Relaxed structures: La2Ag2O5

Hydrostatic pressure was applied to La2Ag2O5. The atoms and the lattice relaxed at each pressure.

La2Ag2O5 (C2/m), relaxed in HSE12s:
{"group": "C2/m", "cell": {"a": 13.211, "b": 4.243, "c": 5.207, "beta": 111.56}, "sites": [["Ag", "4i", 0.104, 0, 0.4048], ["La", "4i", 0.1196, 0.5, 0.9046], ["O", "2a", 0, 0, 0], ["O", "4i", 0.092, 0.5, 0.3839], ["O", "4i", 0.1909, 0, 0.8269]]}

La2Ag2O5 (C2/m), at 2 GPa, relaxed in r2SCAN:
{"group": "C2/m", "cell": {"a": 13.003, "b": 4.231, "c": 5.199, "beta": 110.29}, "sites": [["Ag", "4i", 0.1072, 0, 0.4018], ["La", "4i", 0.1183, 0.5, 0.8971], ["O", "2a", 0, 0, 0], ["O", "4i", 0.0927, 0.5, 0.379], ["O", "4i", 0.1942, 0, 0.8215]]}

La2Ag2O5 (C2/m), at 2 GPa, relaxed in PBEsol:
{"group": "C2/m", "cell": {"a": 12.914, "b": 4.2, "c": 5.139, "beta": 109.98}, "sites": [["Ag", "4i", 0.1056, 0, 0.4029], ["La", "4i", 0.1182, 0.5, 0.8967], ["O", "2a", 0, 0, 0], ["O", "4i", 0.0913, 0.5, 0.3758], ["O", "4i", 0.1949, 0, 0.8213]]}

La2Ag2O5 (C2/m), at 2 GPa, relaxed in HSE06:
{"group": "C2/m", "cell": {"a": 13.082, "b": 4.233, "c": 5.192, "beta": 111.06}, "sites": [["Ag", "4i", 0.1056, 0, 0.4036], ["La", "4i", 0.119, 0.5, 0.9009], ["O", "2a", 0, 0, 0], ["O", "4i", 0.0928, 0.5, 0.3827], ["O", "4i", 0.1923, 0, 0.8252]]}

La2Ag2O5 (C2/m), at 2 GPa, relaxed in HSE12s:
{"group": "C2/m", "cell": {"a": 13.06, "b": 4.223, "c": 5.178, "beta": 111.11}, "sites": [["Ag", "4i", 0.1057, 0, 0.4036], ["La", "4i", 0.1191, 0.5, 0.9023], ["O", "2a", 0, 0, 0], ["O", "4i", 0.093, 0.5, 0.3831], ["O", "4i", 0.1918, 0, 0.8254]]}

La2Ag2O5 (C2/m), at 4 GPa, relaxed in r2SCAN:
{"group": "C2/m", "cell": {"a": 12.84, "b": 4.211, "c": 5.175, "beta": 109.78}, "sites": [["Ag", "4i", 0.1094, 0, 0.3998], ["La", "4i", 0.1177, 0.5, 0.8931], ["O", "2a", 0, 0, 0], ["O", "4i", 0.0939, 0.5, 0.3786], ["O", "4i", 0.1954, 0, 0.8194]]}

La2Ag2O5 (C2/m), at 4 GPa, relaxed in PBEsol:
{"group": "C2/m", "cell": {"a": 12.747, "b": 4.18, "c": 5.115, "beta": 109.39}, "sites": [["Ag", "4i", 0.1079, 0, 0.4007], ["La", "4i", 0.1178, 0.5, 0.8924], ["O", "2a", 0, 0, 0], ["O", "4i", 0.0924, 0.5, 0.375], ["O", "4i", 0.1963, 0, 0.8189]]}

La2Ag2O5 (C2/m), at 4 GPa, relaxed in HSE06:
{"group": "C2/m", "cell": {"a": 12.926, "b": 4.215, "c": 5.164, "beta": 110.55}, "sites": [["Ag", "4i", 0.1072, 0, 0.4023], ["La", "4i", 0.1185, 0.5, 0.8979], ["O", "2a", 0, 0, 0], ["O", "4i", 0.0939, 0.5, 0.382], ["O", "4i", 0.1934, 0, 0.8233]]}

La2Ag2O5 (C2/m), at 4 GPa, relaxed in HSE12s:
{"group": "C2/m", "cell": {"a": 12.911, "b": 4.206, "c": 5.151, "beta": 110.61}, "sites": [["Ag", "4i", 0.1071, 0, 0.4023], ["La", "4i", 0.1187, 0.5, 0.8992], ["O", "2a", 0, 0, 0], ["O", "4i", 0.0942, 0.5, 0.3828], ["O", "4i", 0.1929, 0, 0.8236]]}

La2Ag2O5 (C2/m), at 8 GPa, relaxed in r2SCAN:
{"group": "C2/m", "cell": {"a": 12.544, "b": 4.174, "c": 5.137, "beta": 108.94}, "sites": [["Ag", "4i", 0.1138, 0, 0.3961], ["La", "4i", 0.1167, 0.5, 0.8859], ["O", "2a", 0, 0, 0], ["O", "4i", 0.0961, 0.5, 0.3776], ["O", "4i", 0.1976, 0, 0.816]]}

La2Ag2O5 (C2/m), at 8 GPa, relaxed in PBEsol:
{"group": "C2/m", "cell": {"a": 12.445, "b": 4.141, "c": 5.075, "beta": 108.37}, "sites": [["Ag", "4i", 0.1125, 0, 0.3964], ["La", "4i", 0.1168, 0.5, 0.8845], ["O", "2a", 0, 0, 0], ["O", "4i", 0.0943, 0.5, 0.3733], ["O", "4i", 0.1988, 0, 0.8149]]}

La2Ag2O5 (C2/m), at 8 GPa, relaxed in HSE06:
{"group": "C2/m", "cell": {"a": 12.638, "b": 4.18, "c": 5.12, "beta": 109.69}, "sites": [["Ag", "4i", 0.1106, 0, 0.3992], ["La", "4i", 0.1175, 0.5, 0.8915], ["O", "2a", 0, 0, 0], ["O", "4i", 0.0961, 0.5, 0.3813], ["O", "4i", 0.1953, 0, 0.8198]]}

La2Ag2O5 (C2/m), at 8 GPa, relaxed in HSE12s:
{"group": "C2/m", "cell": {"a": 12.632, "b": 4.172, "c": 5.109, "beta": 109.79}, "sites": [["Ag", "4i", 0.1104, 0, 0.3993], ["La", "4i", 0.1177, 0.5, 0.893], ["O", "2a", 0, 0, 0], ["O", "4i", 0.0963, 0.5, 0.3822], ["O", "4i", 0.1948, 0, 0.8202]]}
